Crystal record: PtRhCu2 (Pmm2)

This crystal was derived from PtAgCu2 (Pmm2; itself made from Ag by substitution) by replacing Ag by Rh.

The DFT code relaxed the cell in PBEsol, with the DFT code's soft PAW datasets, plane waves to 420 eV, Gaussian smearing of 0.1 eV. A copy was also relaxed with the machine-learned potential SevenNet-0.

Computing times, on virtual CPUs of a shared Intel Xeon (Granite Rapids) server
Method | k-points | One run
PBEsol | 13×9×6 | 73 s on 1 CPU
r2SCAN | 13×9×6 | 61 s on 1 CPU
SevenNet-0 | n/a | under 1 s on 1 CPU
One run is the wall time to compute the 4-atom cell from scratch, at fixed geometry with those k-points, plus any analysis of its bands, orbitals and charges, which differs between methods.

The plasma energy is the unscreened one, from the bands' slopes on the Fermi surface, which was sampled on a fine grid of its own, and not on the k-mesh. It is not the plasmon's energy, which is shifted by transitions between bands. Among metals that have been measured, Drude fits to optical data mostly come within 10% of such values for simple and noble metals. They are up to about 40% lower for transition metals and their compounds, and lower still for strongly correlated ones. The mean over directions is a root mean square. Spin-orbit coupling can matter with Pt: in tests on metals with 5d elements, it lowered the plasma energy by 5% typically and 17% at most. The resistivity is only the part that phonons cause in a perfect, ordered crystal, by the Boltzmann equation with harmonic phonons and no thermal expansion. In tests, half of 39 compounds measured 1.2 to 2 times PBEsol's, in part from their defects. A third measured more, carbides often several times as much, and a few somewhat less. Spin-orbit coupling is left out, and can matter with Pt: in tests with Ta, W, Re, Ir and Pt, leaving it out put the resistivity 4 to 36% low. The mean over directions is the inverse of the mean conductivity, and is near a polycrystal's value.

{"space_group": "Pmm2 (No. 25)", "abc_angstrom": [2.658, 3.721, 5.256], "angles": [90, 90, 90], "sites": [["Cu", "1a", 0, 0, 0.4956], ["Cu", "1d", 0.5, 0.5, 0.2574], ["Rh", "1d", 0.5, 0.5, 0.7422], ["Pt", "1a", 0, 0, 0.0048]]}

At 0 K, PBEsol finds no imaginary vibration in a supercell of 96 atoms.

Method | Formation energy (eV/atom) | Volume per atom (Å³) | Resistivity from phonons at 300 K (mean over directions), in μΩ cm | Drude plasma energy (mean over directions), in eV
PBEsol | 0.007 | 12.99 | 14.4 | 5.06
SevenNet-0 | 0.015 | 13.71 | n/a | n/a

It has no band gap in PBEsol, and the states at the Fermi level are mainly Rh d and Pt d.